Computed properties of MoPt3Al2 (P4/mmm)

This crystal was built from MoRh3Al2 (P4/mmm) by replacing Rh by Pt.

The geometry is from r2SCAN (our DFT code, 500 eV cutoff) under symmetry constraints. Single-point runs followed with RPA@r2SCAN (VASP). Values from the hybrid HSE06 (our DFT code) and PBEsol (our DFT code) follow a separate relaxation.

Computing times, on virtual CPUs of a shared AMD EPYC server
Method | k-points | One run
r2SCAN (our DFT code) | 13×13×4 | 38 s on 1 CPU
r2SCAN (VASP) | 13×13×4 | not given
PBEsol (our DFT code) | 13×13×4 | 23 s on 1 CPU
rSCAN (VASP) | 13×13×4 | not given
HSE06 (our DFT code) | 11×11×3 | 42 s on 4 CPUs
RPA@r2SCAN (VASP) | n/a | not given
One run is the wall time to compute the 6-atom cell from scratch, at fixed geometry with those k-points, plus any analysis of its bands, orbitals and charges, which differs between methods. The RPA's time for a cell covers about twenty starts of its program, on the primitive cell and several k-meshes, which count as one run.

A machine-learned potential finds that this structure, once disturbed, distorts and gains at least 8 meV per atom. The RPA's numerical error is about 5 meV per atom in a crystal with a clear gap and 15 in one without, or at times three times that, so it doesn't resolve smaller differences. HSE06 tends to make a metal's bands too wide and its moments too large, so a GGA is often nearer to measurement. The density of states is a broadened average over interpolated bands, and can be 20% or more from the value at the Fermi level itself.

Tetragonal, P4/mmm (No. 123), with a = 2.791 Å, c = 11.225 Å
Al 2g (0, 0, 0.3368)
Mo 1a (0, 0, 0)
Pt 1d (1/2, 1/2, 1/2), 2h (1/2, 1/2, 0.1821)

Formation energy (eV/atom): r2SCAN gives −0.750, HSE06 gives −0.818, PBEsol gives −0.720, RPA@r2SCAN gives −0.741
Volume per atom (Å³): r2SCAN gives 14.57, HSE06 gives 14.46, PBEsol gives 14.42
Bulk modulus (GPa): HSE06 gives 239, PBEsol gives 237
Density of states at E_F (states/eV per atom): r2SCAN gives 0.46, HSE06 gives 0.36, PBEsol gives 0.50
Shear modulus (GPa): HSE06 gives 97, PBEsol gives 89
Debye temperature from elasticity (K): HSE06 gives 360, PBEsol gives 345

It has no band gap in r2SCAN, and the states at the Fermi level are mainly Pt d and Mo d. It has none in HSE06 either.

At 0 K, r2SCAN finds no imaginary vibration at the zone centre, though the machine-learned potential PET-OMat-S finds it unstable, with imaginary vibration in a supercell of 24 atoms (down to 79i cm⁻¹).